Relaxed structures: Mo2InGaO8

Hydrostatic pressure was applied to Mo2InGaO8. The atoms and the lattice relaxed at each pressure.

Mo2InGaO8 (Imm2), at 2.5 GPa, spin-polarized, relaxed in r2SCAN (VASP):
{"group": "Imm2", "cell": {"a": 6.542, "b": 6.599, "c": 6.239}, "sites": [["Ga", "2b", 0, 0.5, 0.0026], ["In", "2a", 0, 0, 0.7479], ["Mo", "2a", 0, 0, 0.2405], ["Mo", "2b", 0, 0.5, 0.4929], ["O", "4c", 0.188, 0.5, 0.2479], ["O", "4c", 0.1929, 0.5, 0.7504], ["O", "4d", 0, 0.2005, 0.0271], ["O", "4d", 0, 0.2034, 0.4721]]}

Mo2InGaO8 (Imm2), at 2.5 GPa, spin-polarized, relaxed in PBEsol (VASP):
{"group": "Imm2", "cell": {"a": 6.553, "b": 6.579, "c": 6.21}, "sites": [["Ga", "2b", 0, 0.5, 0.0023], ["In", "2a", 0, 0, 0.7489], ["Mo", "2a", 0, 0, 0.2415], ["Mo", "2b", 0, 0.5, 0.4939], ["O", "4c", 0.1873, 0.5, 0.2533], ["O", "4c", 0.1937, 0.5, 0.7458], ["O", "4d", 0, 0.2024, 0.0251], ["O", "4d", 0, 0.2033, 0.472]]}

Mo2InGaO8 (Imm2), at 5 GPa, spin-polarized, relaxed in r2SCAN (VASP):
{"group": "Imm2", "cell": {"a": 6.516, "b": 6.571, "c": 6.223}, "sites": [["Ga", "2b", 0, 0.5, 0.0026], ["In", "2a", 0, 0, 0.7481], ["Mo", "2a", 0, 0, 0.2404], ["Mo", "2b", 0, 0.5, 0.4932], ["O", "4c", 0.1881, 0.5, 0.2478], ["O", "4c", 0.193, 0.5, 0.7507], ["O", "4d", 0, 0.201, 0.0265], ["O", "4d", 0, 0.2034, 0.4724]]}

Mo2InGaO8 (Imm2), at 5 GPa, spin-polarized, relaxed in PBEsol (VASP):
{"group": "Imm2", "cell": {"a": 6.524, "b": 6.551, "c": 6.195}, "sites": [["Ga", "2b", 0, 0.5, 0.0023], ["In", "2a", 0, 0, 0.7489], ["Mo", "2a", 0, 0, 0.2413], ["Mo", "2b", 0, 0.5, 0.4941], ["O", "4c", 0.1875, 0.5, 0.2529], ["O", "4c", 0.1937, 0.5, 0.7465], ["O", "4d", 0, 0.2029, 0.0246], ["O", "4d", 0, 0.2033, 0.4722]]}

Mo2InGaO8 (Imm2), at 7.5 GPa, spin-polarized, relaxed in r2SCAN (VASP):
{"group": "Imm2", "cell": {"a": 6.491, "b": 6.544, "c": 6.209}, "sites": [["Ga", "2b", 0, 0.5, 0.0026], ["In", "2a", 0, 0, 0.7482], ["Mo", "2a", 0, 0, 0.2403], ["Mo", "2b", 0, 0.5, 0.4934], ["O", "4c", 0.1882, 0.5, 0.2477], ["O", "4c", 0.193, 0.5, 0.751], ["O", "4d", 0, 0.2015, 0.026], ["O", "4d", 0, 0.2033, 0.4726]]}

Mo2InGaO8 (Imm2), at 7.5 GPa, spin-polarized, relaxed in PBEsol (VASP):
{"group": "Imm2", "cell": {"a": 6.496, "b": 6.525, "c": 6.18}, "sites": [["Ga", "2b", 0, 0.5, 0.0022], ["In", "2a", 0, 0, 0.7489], ["Mo", "2a", 0, 0, 0.2411], ["Mo", "2b", 0, 0.5, 0.4943], ["O", "4c", 0.1877, 0.5, 0.2526], ["O", "4c", 0.1937, 0.5, 0.7471], ["O", "4d", 0, 0.2033, 0.4724], ["O", "4d", 0, 0.2033, 0.0242]]}
